Ga3AlInAsSb4 (Cm)

This crystal was modelled from Ga3Al2AsSb4 (Cm; itself made from GaSb by substitution) by replacing 50% of the Al by In in an ordered pattern.

Structure relaxed by r2SCAN in the program VASP. Also run on that structure: the hybrid PBE0@PBE (GPAW). Relaxed separately: PBEsol (VASP) and the machine-learned potential PET-OMat-S.

Computing times, on virtual CPUs of a shared server
Method | k-points | One run
r2SCAN (VASP) | 6×6×6 | not given
r2SCAN (GPAW) | 6×6×6 | 49 min on 8 CPUs
PBEsol (VASP) | 6×6×6 | not given
r2SCAN+rVV10 (VASP) | 6×6×6 | not given
PBE0@PBE (GPAW) | 3×3×3 | 9.8 min on 6 CPUs
PET-OMat-S | n/a | under 1 s on 1 CPU
One run is the wall time to compute the 10-atom cell from scratch, at fixed geometry with those k-points, plus any analysis of its bands, orbitals and charges, which differs between methods.

Property | Method and value
Band gap (eV) | r2SCAN gives 0.53, PBE0@PBE gives 1.37, PBEsol gives 0.12
Formation energy (eV/atom) | r2SCAN gives −0.269, PBEsol gives −0.136, PET-OMat-S gives −0.165
Volume per atom (Å³) | r2SCAN gives 28.73, PBEsol gives 28.45, PET-OMat-S gives 29.79
Bulk modulus (GPa) | PET-OMat-S gives 45
Harmonic-mean electron mass (m_e) | r2SCAN gives 0.039
Harmonic-mean hole mass (m_e) | r2SCAN gives 0.09

In r2SCAN the gap is direct; the valence edge is mainly Sb p; the conduction edge is mainly Ga s and Sb s.

At 0 K, PET-OMat-S finds no imaginary vibration in a supercell of 80 atoms.

The crystal is monoclinic (Cm). Its primitive cell in POSCAR format:
Ga3AlInAsSb4
1.0
0 -4.3313 0
-7.1723 2.1657 0.01
-1.9433 2.1657 -9.2467
In Al Ga As Sb
1 1 3 1 4
Direct
0.9988 0.9937 0.0039
0.1875 0.5947 0.7804
0.408 0.2224 0.5937
0.6046 0.7865 0.4228
0.8004 0.4007 0.2
0.5991 0.545 0.6533
0.2073 0.3699 0.0446
0.3882 0.9474 0.829
0.8009 0.1521 0.4498
0.0051 0.7377 0.2725

Al has 2 As at 2.54 and 2 Sb at 2.66 to 2.68 Å; In has 4 Sb at 2.78 to 2.81 Å.